Relaxed structures: InGaAl2O6

One point defect at a time was put into InGaAl2O6: Ga vacancy; In vacancy. The perfect cell has 40 atoms. Its lattice was held, and the atoms relaxed.

A neutral Ga vacancy in InGaAl2O6 (R3), 40-atom cell, spin-polarized, relaxed in PBEsol (VASP):
{"group": "R3", "cell": {"a": 10.043, "c": 13.34}, "sites": [["Al", "3a", 0, 0, 0.1505], ["Al", "3a", 0, 0, 0.6586], ["Al", "9b", 0.1671, 0.8289, 0.4857], ["Al", "9b", 0.1676, 0.3354, 0.9808], ["Ga", "9b", 0.1666, 0.334, 0.1913], ["In", "3a", 0, 0, 0.3703], ["In", "9b", 0.166, 0.3339, 0.7053], ["O", "9b", 0.0167, 0.6686, 0.575], ["O", "9b", 0.0172, 0.1677, 0.5764], ["O", "9b", 0.0368, 0.8609, 0.0789], ["O", "9b", 0.0376, 0.3619, 0.0825], ["O", "9b", 0.1317, 0.4543, 0.5794], ["O", "9b", 0.1404, 0.676, 0.0811], ["O", "9b", 0.1583, 0.0105, 0.2434], ["O", "9b", 0.1647, 0.1344, 0.7411]]}
